Computed properties of Zr2MoRh (P4/mmm)

Zr2MoRh was built from Zr2MoAg (P4/mmm) by replacing Ag by Rh.

The geometry is from r2SCAN (our DFT code, 500 eV cutoff) under symmetry constraints. Values from PBEsol (our DFT code) follow a separate relaxation.

Computing times, on virtual CPUs of a shared AMD EPYC server
Method | k-points | One run
r2SCAN (our DFT code) | 11×11×6 | 25 s on 1 CPU
PBEsol (our DFT code) | 11×11×6 | 27 s on 1 CPU
mBEEF (VASP) | 11×11×6 | not given
SCAN (GPAW) | 11×11×6 | not given
HSE06 (our DFT code) | 9×9×5 | 54 s on 2 CPUs
HISS (our DFT code) | 9×9×5 | 61 s on 2 CPUs
RPA@r2SCAN (VASP) | n/a | not given
One run is the wall time to compute the 4-atom cell from scratch, at fixed geometry with those k-points, plus any analysis of its bands, orbitals and charges, which differs between methods. The RPA's time for a cell covers about twenty starts of its program, on the primitive cell and several k-meshes, which count as one run.

The plasma energy is the unscreened one, from the bands' slopes on the Fermi surface, which was sampled on a fine grid of its own, and not on the k-mesh. It is not the plasmon's energy, which is shifted by transitions between bands. Among metals that have been measured, Drude fits to optical data mostly come within 10% of such values for simple and noble metals. They are up to about 40% lower for transition metals and their compounds, and lower still for strongly correlated ones. The mean over directions is a root mean square. The resistivity is only the part that phonons cause in a perfect, ordered crystal, by the Boltzmann equation with harmonic phonons and no thermal expansion. In tests, half of 74 compounds measured 1.1 to 2 times r2SCAN's value, or 1.2 to 2.1 times PBEsol's, in part from their defects. A quarter measured more, carbides often several times as much, and a few about a third less than was computed. The mean over directions is the inverse of the mean conductivity, and is near a polycrystal's value.

data_Zr2MoRh
_symmetry_space_group_name_H-M 'P4/mmm'
_symmetry_Int_Tables_number 123
_cell_length_a 3.306
_cell_length_b 3.306
_cell_length_c 6.614
_cell_angle_alpha 90
_cell_angle_beta 90
_cell_angle_gamma 90
loop_
_atom_site_label
_atom_site_fract_x
_atom_site_fract_y
_atom_site_fract_z
Zr1 0 0 0.2491
Mo1 0.5 0.5 0
Rh1 0.5 0.5 0.5

Property | r2SCAN | PBEsol
Formation energy (eV/atom) | −0.467 | −0.441
Volume per atom (Å³) | 18.07 | 17.58
Resistivity from phonons at 300 K (mean over directions), in μΩ cm | 28.8 | 27.4
Drude plasma energy (mean over directions), in eV | 4.58 | 4.70

It has no band gap in r2SCAN, and the states at the Fermi level are mainly Mo d and Zr d. It has none in HSE06 or HISS either.

At 0 K, r2SCAN finds no imaginary vibration in a supercell of 128 atoms, though the machine-learned potential SevenNet-l3i5 finds it unstable, with imaginary vibration in a supercell of 16 atoms (down to 41i cm⁻¹). The RPA's numerical error is about 5 meV per atom in a crystal with a clear gap and 15 in one without, or at times three times that, so it doesn't resolve smaller differences. In RPA@r2SCAN (VASP), at the r2SCAN geometry, this crystal's formation energy from the elements is −0.444 eV/atom.